Relaxed structures: In2Ga4Te3S3

In a sheet of In2Ga4Te3S3, one Te atom in 9 (next to 3 Ga) was replaced by Sb, I or Bi. All runs used one cell of 36 atoms, in which the atoms and the in-plane lattice relaxed.

A sheet of In2Ga4Te3S3, relaxed in r2SCAN:
36
Lattice="2.0187 -11.6608 0 10.1992 7.7708 0 0 0 18.6009" pbc="T T F"
Te 6.002 -4.966 6.541
Te 5.329 -1.079 6.541
Te 4.656 2.808 6.541
Te 9.611 -2.339 7.746
Te 8.938 1.547 7.746
Te 8.266 5.434 7.746
Te 2.774 -7.527 7.882
Te 2.101 -3.64 7.882
Te 1.428 0.247 7.882
Ga 5.383 -7.075 8.002
Ga 4.71 -3.188 8.002
Ga 4.037 0.699 8.002
In 8.094 -4.604 8.424
In 7.421 -0.717 8.424
In 6.748 3.17 8.424
Ga 2.848 -9.515 9.679
Ga 2.175 -5.628 9.679
Ga 1.503 -1.742 9.679
Ga 10.705 -2.15 10.225
Ga 10.032 1.737 10.225
Ga 9.36 5.624 10.225
In 5.554 -7.045 10.593
In 4.881 -3.158 10.593
In 4.208 0.729 10.593
Ga 8.073 -4.608 11.033
Ga 7.4 -0.721 11.033
Ga 6.727 3.166 11.033
S 4.457 -9.237 11.336
S 3.784 -5.35 11.336
S 3.111 -1.463 11.336
S 10.325 -4.218 11.43
S 9.652 -0.331 11.43
S 8.979 3.556 11.43
S 7.556 -6.699 12.105
S 6.883 -2.812 12.105
S 6.21 1.075 12.105

A sheet of In2Ga4Te3S3, relaxed in PBEsol:
36
Lattice="2.0012 -11.5593 0 10.0873 7.6992 0 0 0 18.6009" pbc="T T F"
Te 5.95 -4.923 6.521
Te 5.283 -1.07 6.521
Te 4.616 2.783 6.521
Te 9.519 -2.321 7.761
Te 8.852 1.532 7.761
Te 8.185 5.386 7.761
Te 2.721 -7.466 7.868
Te 2.054 -3.613 7.868
Te 1.387 0.24 7.868
Ga 5.323 -7.016 7.987
Ga 4.656 -3.162 7.987
Ga 3.989 0.691 7.987
In 7.989 -4.57 8.44
In 7.322 -0.717 8.44
In 6.655 3.136 8.44
Ga 2.829 -9.432 9.675
Ga 2.162 -5.579 9.675
Ga 1.495 -1.726 9.675
Ga 10.585 -2.136 10.23
Ga 9.918 1.717 10.23
Ga 9.251 5.57 10.23
In 5.52 -6.982 10.566
In 4.853 -3.128 10.566
In 4.186 0.725 10.566
Ga 7.979 -4.571 11.042
Ga 7.312 -0.718 11.042
Ga 6.645 3.135 11.042
S 4.427 -9.155 11.331
S 3.76 -5.302 11.331
S 3.093 -1.449 11.331
S 10.224 -4.183 11.449
S 9.557 -0.33 11.449
S 8.89 3.523 11.449
S 7.47 -6.644 12.128
S 6.803 -2.791 12.128
S 6.136 1.062 12.128

A sheet of In2Ga4Te3S3, relaxed in r2SCAN+D3(BJ):
36
Lattice="2.0091 -11.6055 0 10.1411 7.7323 0 0 0 18.6009" pbc="T T F"
Te 5.975 -4.942 6.534
Te 5.305 -1.074 6.534
Te 4.636 2.795 6.534
Te 9.563 -2.329 7.751
Te 8.893 1.54 7.751
Te 8.224 5.408 7.751
Te 2.753 -7.492 7.874
Te 2.083 -3.624 7.874
Te 1.413 0.245 7.874
Ga 5.355 -7.042 7.997
Ga 4.685 -3.173 7.997
Ga 4.016 0.695 7.997
In 8.043 -4.584 8.434
In 7.374 -0.716 8.434
In 6.704 3.153 8.434
Ga 2.835 -9.47 9.674
Ga 2.165 -5.602 9.674
Ga 1.495 -1.733 9.674
Ga 10.646 -2.141 10.227
Ga 9.976 1.727 10.227
Ga 9.306 5.596 10.227
In 5.529 -7.012 10.583
In 4.859 -3.143 10.583
In 4.189 0.725 10.583
Ga 8.025 -4.587 11.039
Ga 7.355 -0.719 11.039
Ga 6.685 3.15 11.039
S 4.432 -9.194 11.334
S 3.762 -5.325 11.334
S 3.093 -1.457 11.334
S 10.273 -4.198 11.436
S 9.603 -0.33 11.436
S 8.933 3.539 11.436
S 7.511 -6.669 12.114
S 6.841 -2.8 12.114
S 6.171 1.068 12.114

Sb substituting for Te (next to 3 Ga) in a sheet of In2Ga4Te3S3, 1 in 9, relaxed in r2SCAN:
36
Lattice="1.9783 -11.427 0 10.2747 7.6635 0 0 0 18.6009" pbc="T T F"
Te 6.035 -4.84 6.546
Te 5.414 -1.025 6.519
Te 4.754 2.786 6.519
Sb 1.373 0.238 7.685
Te 9.036 1.564 7.745
Te 2.781 -7.414 7.84
Te 2.105 -3.509 7.84
Te 9.706 -2.239 7.756
Te 8.388 5.372 7.756
Ga 3.947 0.683 7.92
Ga 5.393 -6.936 8.001
Ga 4.725 -3.082 8.001
In 8.131 -4.477 8.432
In 7.455 -0.67 8.436
In 6.796 3.137 8.436
Ga 2.843 -9.437 9.714
Ga 2.144 -5.514 9.696
Ga 1.484 -1.583 9.714
Ga 10.074 1.744 10.24
Ga 10.757 -2.061 10.26
Ga 9.439 5.557 10.26
In 4.246 0.735 10.517
In 5.526 -6.912 10.594
In 4.859 -3.059 10.594
Ga 8.074 -4.487 11.039
Ga 7.419 -0.665 11.046
Ga 6.764 3.12 11.046
S 3.749 -5.236 11.343
S 4.422 -9.065 11.373
S 3.095 -1.403 11.373
S 10.321 -4.098 11.467
S 9.673 -0.276 11.463
S 9.018 3.511 11.463
S 7.528 -6.547 12.114
S 6.867 -2.73 12.114
S 6.213 1.076 12.125

Sb substituting for Te (next to 3 Ga) in a sheet of In2Ga4Te3S3, 1 in 9, relaxed in PBEsol:
36
Lattice="1.9559 -11.2977 0 10.1609 7.5772 0 0 0 18.6009" pbc="T T F"
Te 5.986 -4.782 6.524
Te 5.366 -1.01 6.495
Te 4.714 2.755 6.495
Sb 1.298 0.225 7.671
Te 2.715 -7.336 7.83
Te 2.047 -3.476 7.83
Te 9.636 -2.203 7.769
Te 8.954 1.55 7.762
Te 8.335 5.314 7.769
Ga 3.872 0.67 7.891
Ga 5.322 -6.859 7.982
Ga 4.662 -3.049 7.982
In 8.031 -4.428 8.443
In 7.347 -0.671 8.453
In 6.694 3.102 8.453
Ga 2.826 -9.334 9.705
Ga 2.127 -5.45 9.689
Ga 1.48 -1.557 9.705
Ga 10.644 -2.031 10.275
Ga 9.96 1.724 10.251
Ga 9.341 5.491 10.275
In 4.225 0.732 10.474
In 5.482 -6.83 10.565
In 4.823 -3.022 10.565
Ga 7.981 -4.436 11.046
Ga 7.329 -0.661 11.059
Ga 6.68 3.086 11.059
S 3.715 -5.175 11.344
S 4.389 -8.965 11.367
S 3.076 -1.379 11.367
S 10.215 -4.05 11.491
S 9.569 -0.272 11.491
S 8.921 3.473 11.491
S 7.431 -6.472 12.137
S 6.779 -2.705 12.137
S 6.128 1.061 12.146

Sb substituting for Te (next to 3 Ga) in a sheet of In2Ga4Te3S3, 1 in 9, relaxed in r2SCAN+D3(BJ):
36
Lattice="1.9685 -11.3707 0 10.2185 7.6248 0 0 0 18.6009" pbc="T T F"
Te 6.009 -4.815 6.54
Te 5.392 -1.019 6.513
Te 4.736 2.772 6.513
Sb 1.356 0.235 7.675
Te 8.992 1.557 7.75
Te 2.76 -7.38 7.833
Te 2.087 -3.493 7.833
Te 9.661 -2.227 7.76
Te 8.35 5.345 7.76
Ga 3.925 0.679 7.915
Ga 5.365 -6.903 7.995
Ga 4.701 -3.066 7.995
In 8.083 -4.456 8.441
In 7.409 -0.668 8.446
In 6.753 3.12 8.446
Ga 2.828 -9.393 9.707
Ga 2.135 -5.486 9.69
Ga 1.475 -1.574 9.707
Ga 10.021 1.735 10.241
Ga 10.7 -2.05 10.263
Ga 9.388 5.528 10.263
In 4.229 0.732 10.507
In 5.5 -6.878 10.584
In 4.836 -3.044 10.584
Ga 8.027 -4.466 11.045
Ga 7.377 -0.664 11.053
Ga 6.724 3.105 11.053
S 3.727 -5.211 11.342
S 4.397 -9.023 11.369
S 3.077 -1.395 11.369
S 10.269 -4.078 11.473
S 9.626 -0.276 11.469
S 8.973 3.496 11.469
S 7.482 -6.516 12.123
S 6.825 -2.719 12.123
S 6.175 1.069 12.134

I substituting for Te (next to 3 Ga) in a sheet of In2Ga4Te3S3, 1 in 9, relaxed in r2SCAN:
36
Lattice="2.0489 -11.8352 0 10.2165 7.8637 0 0 0 18.6009" pbc="T T F"
Te 6.032 -5.051 6.541
Te 5.362 -1.12 6.521
Te 4.673 2.857 6.521
Te 9.647 -2.411 7.745
Te 8.951 1.55 7.74
Te 8.275 5.514 7.745
Te 2.818 -7.64 7.863
Te 2.134 -3.693 7.863
I 1.477 0.256 7.86
Ga 5.432 -7.184 7.993
Ga 4.749 -3.243 7.993
Ga 4.241 0.734 8.007
In 8.126 -4.688 8.447
In 7.478 -0.749 8.443
In 6.791 3.219 8.443
Ga 2.173 -5.719 9.664
Ga 2.793 -9.515 9.766
Ga 1.481 -1.935 9.766
Ga 10.673 -2.231 10.234
Ga 10.037 1.738 10.224
Ga 9.302 5.689 10.234
In 5.616 -7.131 10.585
In 4.941 -3.231 10.585
In 4.196 0.726 10.618
Ga 8.081 -4.696 11.07
Ga 7.397 -0.761 11.065
Ga 6.711 3.203 11.065
S 4.507 -9.358 11.303
S 3.822 -5.433 11.29
S 3.148 -1.507 11.303
S 10.358 -4.302 11.415
S 9.668 -0.358 11.397
S 8.985 3.587 11.397
S 7.591 -6.802 12.106
S 6.912 -2.877 12.106
S 6.201 1.074 12.076

I substituting for Te (next to 3 Ga) in a sheet of In2Ga4Te3S3, 1 in 9, relaxed in PBEsol:
36
Lattice="2.0293 -11.7219 0 10.1143 7.7876 0 0 0 18.6009" pbc="T T F"
Te 5.985 -5.001 6.519
Te 5.321 -1.112 6.501
Te 4.637 2.836 6.501
Te 2.768 -7.569 7.845
Te 2.092 -3.663 7.845
Te 9.561 -2.392 7.759
Te 8.863 1.534 7.752
Te 8.201 5.467 7.759
I 1.445 0.25 7.882
Ga 5.375 -7.114 7.978
Ga 4.7 -3.214 7.978
Ga 4.204 0.728 8
In 8.021 -4.648 8.463
In 7.382 -0.752 8.453
In 6.699 3.19 8.453
Ga 2.159 -5.663 9.657
Ga 2.771 -9.424 9.758
Ga 1.471 -1.914 9.758
Ga 10.561 -2.212 10.236
Ga 9.931 1.719 10.22
Ga 9.203 5.634 10.236
In 5.579 -7.062 10.559
In 4.91 -3.196 10.559
In 4.172 0.722 10.602
Ga 7.994 -4.653 11.079
Ga 7.316 -0.754 11.068
Ga 6.637 3.169 11.068
S 4.473 -9.263 11.303
S 3.794 -5.38 11.284
S 3.129 -1.494 11.303
S 10.262 -4.26 11.437
S 9.579 -0.354 11.412
S 8.903 3.554 11.412
S 7.51 -6.741 12.126
S 6.836 -2.848 12.126
S 6.14 1.063 12.099

I substituting for Te (next to 3 Ga) in a sheet of In2Ga4Te3S3, 1 in 9, relaxed in r2SCAN+D3(BJ):
36
Lattice="2.0394 -11.7801 0 10.1558 7.8248 0 0 0 18.6009" pbc="T T F"
Te 6.004 -5.027 6.532
Te 5.336 -1.115 6.513
Te 4.651 2.844 6.513
Te 9.598 -2.402 7.748
Te 8.9 1.541 7.745
Te 8.232 5.489 7.748
Te 2.795 -7.607 7.855
Te 2.115 -3.677 7.855
I 1.462 0.253 7.853
Ga 5.403 -7.151 7.986
Ga 4.724 -3.229 7.986
Ga 4.217 0.73 8.001
In 8.074 -4.669 8.458
In 7.428 -0.751 8.453
In 6.743 3.205 8.453
Ga 2.162 -5.692 9.658
Ga 2.781 -9.473 9.76
Ga 1.474 -1.924 9.76
Ga 10.614 -2.224 10.235
Ga 9.978 1.727 10.225
Ga 9.248 5.662 10.235
In 5.591 -7.098 10.574
In 4.918 -3.215 10.574
In 4.178 0.723 10.607
Ga 8.031 -4.676 11.078
Ga 7.35 -0.759 11.073
Ga 6.667 3.185 11.073
S 4.483 -9.314 11.301
S 3.8 -5.409 11.287
S 3.13 -1.501 11.301
S 10.304 -4.283 11.421
S 9.617 -0.357 11.402
S 8.937 3.569 11.402
S 7.543 -6.772 12.117
S 6.867 -2.866 12.117
S 6.161 1.067 12.088

Bi substituting for Te (next to 3 Ga) in a sheet of In2Ga4Te3S3, 1 in 9, relaxed in r2SCAN:
36
Lattice="1.9819 -11.4478 0 10.2843 7.6759 0 0 0 18.6009" pbc="T T F"
Te 5.445 -1.031 6.514
Te 4.781 2.801 6.514
Te 6.038 -4.85 6.555
Bi 1.316 0.228 7.595
Te 9.042 1.565 7.745
Te 2.794 -7.448 7.844
Te 2.11 -3.494 7.844
Te 9.716 -2.247 7.772
Te 8.395 5.382 7.772
Ga 3.964 0.686 7.892
Ga 5.409 -6.957 8
Ga 4.737 -3.077 8
In 8.144 -4.486 8.434
In 7.474 -0.667 8.439
In 6.815 3.14 8.439
Ga 2.836 -9.442 9.747
Ga 2.146 -5.524 9.685
Ga 1.478 -1.602 9.747
Ga 10.082 1.745 10.236
Ga 10.756 -2.065 10.275
Ga 9.436 5.561 10.275
In 4.25 0.736 10.495
In 5.536 -6.926 10.593
In 4.868 -3.064 10.593
Ga 8.08 -4.497 11.041
Ga 7.423 -0.664 11.049
Ga 6.768 3.121 11.049
S 3.756 -5.245 11.331
S 4.438 -9.084 11.375
S 3.108 -1.4 11.375
S 10.327 -4.108 11.478
S 9.677 -0.271 11.469
S 9.023 3.509 11.469
S 7.536 -6.561 12.115
S 6.874 -2.735 12.115
S 6.209 1.075 12.121

Bi substituting for Te (next to 3 Ga) in a sheet of In2Ga4Te3S3, 1 in 9, relaxed in PBEsol:
36
Lattice="1.9594 -11.3182 0 10.1684 7.5891 0 0 0 18.6009" pbc="T T F"
Te 5.986 -4.792 6.534
Te 5.395 -1.016 6.489
Te 4.74 2.77 6.489
Bi 1.239 0.215 7.584
Te 2.731 -7.374 7.833
Te 2.053 -3.455 7.833
Te 9.643 -2.211 7.785
Te 8.955 1.55 7.761
Te 8.339 5.324 7.785
Ga 3.89 0.673 7.865
Ga 5.339 -6.882 7.982
Ga 4.674 -3.042 7.982
In 8.046 -4.436 8.442
In 7.368 -0.667 8.455
In 6.714 3.105 8.455
Ga 2.817 -9.343 9.745
Ga 2.127 -5.46 9.677
Ga 1.472 -1.572 9.745
Ga 9.963 1.725 10.245
Ga 10.637 -2.039 10.287
Ga 9.333 5.496 10.287
In 4.231 0.733 10.455
In 5.492 -6.843 10.564
In 4.832 -3.027 10.564
Ga 7.984 -4.446 11.045
Ga 7.331 -0.661 11.06
Ga 6.683 3.087 11.06
S 3.722 -5.184 11.33
S 4.407 -8.985 11.372
S 3.09 -1.375 11.372
S 10.219 -4.06 11.502
S 9.572 -0.267 11.496
S 8.926 3.469 11.496
S 7.44 -6.485 12.137
S 6.786 -2.71 12.137
S 6.125 1.06 12.142

Bi substituting for Te (next to 3 Ga) in a sheet of In2Ga4Te3S3, 1 in 9, relaxed in r2SCAN+D3(BJ):
36
Lattice="1.9724 -11.3932 0 10.2255 7.6376 0 0 0 18.6009" pbc="T T F"
Te 6.011 -4.827 6.549
Te 5.42 -1.025 6.508
Te 4.76 2.788 6.508
Bi 1.295 0.224 7.586
Te 2.772 -7.414 7.838
Te 2.091 -3.479 7.838
Te 9.668 -2.236 7.777
Te 8.997 1.558 7.751
Te 8.353 5.356 7.777
Ga 3.939 0.682 7.888
Ga 5.38 -6.925 7.994
Ga 4.711 -3.063 7.994
In 8.094 -4.466 8.443
In 7.426 -0.665 8.45
In 6.77 3.123 8.45
Ga 2.822 -9.4 9.739
Ga 2.137 -5.497 9.681
Ga 1.47 -1.592 9.739
Ga 10.027 1.736 10.239
Ga 10.698 -2.056 10.278
Ga 9.384 5.533 10.278
In 4.233 0.733 10.485
In 5.511 -6.892 10.582
In 4.846 -3.049 10.582
Ga 8.033 -4.477 11.047
Ga 7.38 -0.664 11.055
Ga 6.727 3.106 11.055
S 3.735 -5.221 11.33
S 4.414 -9.043 11.37
S 3.09 -1.393 11.37
S 10.275 -4.089 11.485
S 9.628 -0.271 11.476
S 8.977 3.492 11.476
S 7.491 -6.531 12.123
S 6.832 -2.725 12.123
S 6.169 1.068 12.129
